Relaxed structures: BaCaF2Cl2

Hydrostatic pressure was applied to BaCaF2Cl2. The atoms and the lattice relaxed at each pressure.

BaCaF2Cl2 (R-3m), at 1 GPa, relaxed in PBE (VASP):
{"group": "R-3m", "cell": {"a": 4.166, "c": 28.652}, "sites": [["Ba", "3b", 0, 0, 0.5], ["Ca", "3a", 0, 0, 0], ["Cl", "6c", 0, 0, 0.1058], ["F", "6c", 0, 0, 0.3582]]}

BaCaF2Cl2 (R-3m), at 2 GPa, relaxed in PBE (VASP):
{"group": "R-3m", "cell": {"a": 4.138, "c": 28.217}, "sites": [["Ba", "3b", 0, 0, 0.5], ["Ca", "3a", 0, 0, 0], ["Cl", "6c", 0, 0, 0.105], ["F", "6c", 0, 0, 0.3587]]}

BaCaF2Cl2 (R-3m), at 4 GPa, relaxed in PBE (VASP):
{"group": "R-3m", "cell": {"a": 4.078, "c": 27.738}, "sites": [["Ba", "3b", 0, 0, 0.5], ["Ca", "3a", 0, 0, 0], ["Cl", "6c", 0, 0, 0.1038], ["F", "6c", 0, 0, 0.3596]]}
